Monoclinic Ca3MgTe4O16 from first principles

Ca3MgTe4O16 was derived from MgMoO4 (P2/c) by replacing 75% of the Mg by Ca in an ordered pattern, then replacing Mo by Te.

The geometry is from r2SCAN (VASP, 520 eV cutoff) under symmetry constraints. Single-point runs followed with the hybrid HSE06 (VASP). Values from PBEsol (VASP) follow a separate relaxation.

Computing times, on virtual CPUs of a shared Intel Xeon server
Method | k-points | One run
r2SCAN (VASP) | 3×3×3 | 5.4 min on 2 CPUs
PBEsol (VASP) | 3×3×3 | 5.6 min on 1 CPU
mBJ (VASP) | 3×3×3 | 7.7 min on 2 CPUs
mTASK (VASP) | 3×3×3 | 41 min on 1 CPU
DD-PBE0 (VASP) | 2×2×2 | 4.1 min on 12 CPUs
HSE06 (VASP) | 2×2×2 | 4.2 min on 12 CPUs
HSE06+BSE (VASP) | 4×4×4 | 51 min on 16 CPUs
One run is the wall time to compute the 24-atom cell from scratch, at fixed geometry with those k-points, plus any analysis of its bands, orbitals and charges, which differs between methods. One run of DD-PBE0 (VASP) leaves out the run for its permittivity. The time of a method with +BSE in its name includes its semilocal bands and screening, but not the run whose gap it borrows.

Spin-orbit coupling is left out of the properties listed below, though the crystal holds Te.

The crystal is monoclinic, C2 (No. 5), with a = 10.140 Å, b = 11.537 Å, c = 6.988 Å, β = 132.1°. Its sites are O 4c (0.3210, 0.3123, 0.391), 4c (0.1986, 0.3077, 0.644), 4c (0.0578, 0.4369, 0.869), 4c (0.4513, 0.4486, 0.154), 4c (0.4985, 0.1668, 0.195), 4c (0.0006, 0.1782, 0.806), 4c (0.2398, 0.0714, 0.686), 4c (0.2535, 0.0826, 0.296); Ca 4c (0.2581, 0.2871, 0.017), 2b (0, 0.4613, 1/2); Mg 2b (0, 0.9569, 1/2); Te 2a (0, 0.5408, 0), 2a (0, 0.0482, 0), 4c (0.2499, 0.2047, 0.503).

Band gap (eV): r2SCAN gives 2.45, HSE06 gives 3.56, PBEsol gives 1.69
Formation energy (eV/atom): r2SCAN gives −1.932, PBEsol gives −1.824
Volume per atom (Å³): r2SCAN gives 12.63, PBEsol gives 12.66
Harmonic-mean electron mass (m_e): r2SCAN gives 0.469, PBEsol gives 0.429

In r2SCAN the gap is direct; the valence edge is mainly O p; the conduction edge is mainly O p and Te s. mBJ in the program VASP disagrees on the harmonic-mean electron mass, giving 0.672 m_e. Excitons were added by the Bethe-Salpeter equation (HSE06+BSE, in VASP), on r2SCAN bands moved rigidly to the gap of HSE06. In tests, such excitons' binding energies lay 10 to 90% above those of published calculations. The ions are held still. In a polar crystal their screening weakens the real binding, at times severalfold if it is well under 1 eV. The equation's k-mesh and limited bands can put its refractive index 5% off, or 10% near the absorption edge. HSE06's gap is often 1 to 3 eV too narrow in a wide-gap crystal, and about 1 eV in a thin film, which puts the excitons too low by as much, and an index up to 15% too high. In HSE06+BSE, the lowest direct exciton's binding energy is 0.81 eV and the mean refractive index at 589 nm is 1.98. The binding energy counts from the smallest direct gap, and that exciton is dark or weak.

At 0 K, the machine-learned potential MACE-MPA-0 finds no imaginary vibration at the zone centre.